Relaxed structures: Mg2Zn2S3Se

Biaxial strain was applied to Mg2Zn2S3Se in the (100) plane. Positive strain is tensile. Indices refer to the conventional cell of the ordered crystal (Amm2). The atoms and the rest of the lattice relaxed, so that the only stress is the imposed one.

Mg2Zn2S3Se (Amm2), relaxed in PBE (VASP):
{"group": "Amm2", "cell": {"a": 3.977, "b": 7.99, "c": 11.313}, "sites": [["Mg", "2a", 0, 0, 0.0014], ["Mg", "2a", 0, 0, 0.4911], ["S", "2b", 0.5, 0, 0.1317], ["S", "4d", 0, 0.2479, 0.8697], ["Se", "2b", 0.5, 0, 0.6306], ["Zn", "4e", 0.5, 0.2435, 0.2529]]}

Mg2Zn2S3Se (Amm2), -2% biaxial strain in the (100) plane, relaxed in PBE (VASP):
{"group": "Amm2", "cell": {"a": 4.043, "b": 7.83, "c": 11.087}, "sites": [["Mg", "2a", 0, 0, 0.0036], ["Mg", "2a", 0, 0, 0.4923], ["S", "2b", 0.5, 0, 0.1303], ["S", "4d", 0, 0.2472, 0.868], ["Se", "2b", 0.5, 0, 0.6285], ["Zn", "4e", 0.5, 0.2436, 0.2546]]}

Mg2Zn2S3Se (Amm2), -1% biaxial strain in the (100) plane, relaxed in PBE (VASP):
{"group": "Amm2", "cell": {"a": 4.009, "b": 7.91, "c": 11.2}, "sites": [["Mg", "2a", 0, 0, 0.0024], ["Mg", "2a", 0, 0, 0.4917], ["S", "2b", 0.5, 0, 0.131], ["S", "4d", 0, 0.2475, 0.8689], ["Se", "2b", 0.5, 0, 0.6296], ["Zn", "4e", 0.5, 0.2436, 0.2537]]}

Mg2Zn2S3Se (Amm2), +1% biaxial strain in the (100) plane, relaxed in PBE (VASP):
{"group": "Amm2", "cell": {"a": 3.949, "b": 8.069, "c": 11.426}, "sites": [["Mg", "2a", 0, 0, 0.0006], ["Mg", "2a", 0, 0, 0.4905], ["S", "2b", 0.5, 0, 0.1323], ["S", "4d", 0, 0.2482, 0.8703], ["Se", "2b", 0.5, 0, 0.6314], ["Zn", "4e", 0.5, 0.2435, 0.2523]]}

Mg2Zn2S3Se (Amm2), +2% biaxial strain in the (100) plane, relaxed in PBE (VASP):
{"group": "Amm2", "cell": {"a": 3.921, "b": 8.149, "c": 11.539}, "sites": [["Mg", "2a", 0, 0, 0.4901], ["Mg", "2a", 0, 0, 0.9999], ["S", "2b", 0.5, 0, 0.1328], ["S", "4d", 0, 0.2486, 0.8709], ["Se", "2b", 0.5, 0, 0.6322], ["Zn", "4e", 0.5, 0.2435, 0.2516]]}

Mg2Zn2S3Se (Amm2), +2% biaxial strain in the (100) plane, other dimensions held, relaxed in PBE (VASP):
{"group": "Amm2", "cell": {"a": 3.977, "b": 8.149, "c": 11.539}, "sites": [["Mg", "2a", 0, 0, 0.0005], ["Mg", "2a", 0, 0, 0.4907], ["S", "2b", 0.5, 0, 0.1322], ["S", "4d", 0, 0.2487, 0.8703], ["Se", "2b", 0.5, 0, 0.6316], ["Zn", "4e", 0.5, 0.2435, 0.2522]]}
